Crystal record: MgIn2Ga (I-4m2)

This crystal was derived from In3Ga (I4/mmm) by replacing 33.3% of the In by Mg in an ordered pattern.

Method
We optimised the atoms and lattice with plane-wave r2SCAN in VASP, keeping the symmetry. For comparison we relaxed it with PBEsol (VASP) and the machine-learned potential SevenNet-l3i5.

Computing times, on virtual CPUs of a shared Intel Xeon server
Method | k-points | One run
r2SCAN (VASP) | 10×10×10 | not given
r2SCAN (GPAW) | 10×10×10 | 2.6 min on 8 CPUs
PBEsol (VASP) | 10×10×10 | not given
r2SCAN+D4 (VASP) | 10×10×10 | not given
SevenNet-l3i5 | n/a | under 1 s on 1 CPU
One run is the wall time to compute the 4-atom cell from scratch, at fixed geometry with those k-points, plus any analysis of its bands, orbitals and charges, which differs between methods.

The Fermi velocity is from interpolated bands, which at times puts it 10 to 20% too low. The density of states is a broadened average over interpolated bands, and can be 20% or more from the value at the Fermi level itself.

Structure
The crystal is tetragonal (I-4m2). Its primitive cell in POSCAR format:
MgIn2Ga
1.0
2.2097 2.2097 4.5621
2.2097 -2.2097 4.5621
4.4193 0 0
Ga In Mg
1 2 1
Direct
0 0 0
0.75 0.75 0.75
0.5 0.5 0.5
0.25 0.25 0.25

Properties
Property | r2SCAN | PBEsol | SevenNet-l3i5
Formation energy (eV/atom) | −0.025 | −0.050 | −0.018
Volume per atom (Å³) | 22.28 | 22.00 | 23.48
Bulk modulus (GPa) | n/a | 48 | 39
Density of states at E_F (states/eV per atom) | 0.35 | 0.38 | n/a
Shear modulus (GPa) | n/a | 10 | 2
Debye temperature from elasticity (K) | n/a | 151 | 71
Highest phonon at Γ (cm⁻¹) | n/a | 181 | 151
Mean Fermi velocity (10⁵ m/s) | 13.1 | 12.5 | n/a

It has no band gap in r2SCAN.

Stability
At 0 K, PBEsol finds no imaginary vibration at the zone centre.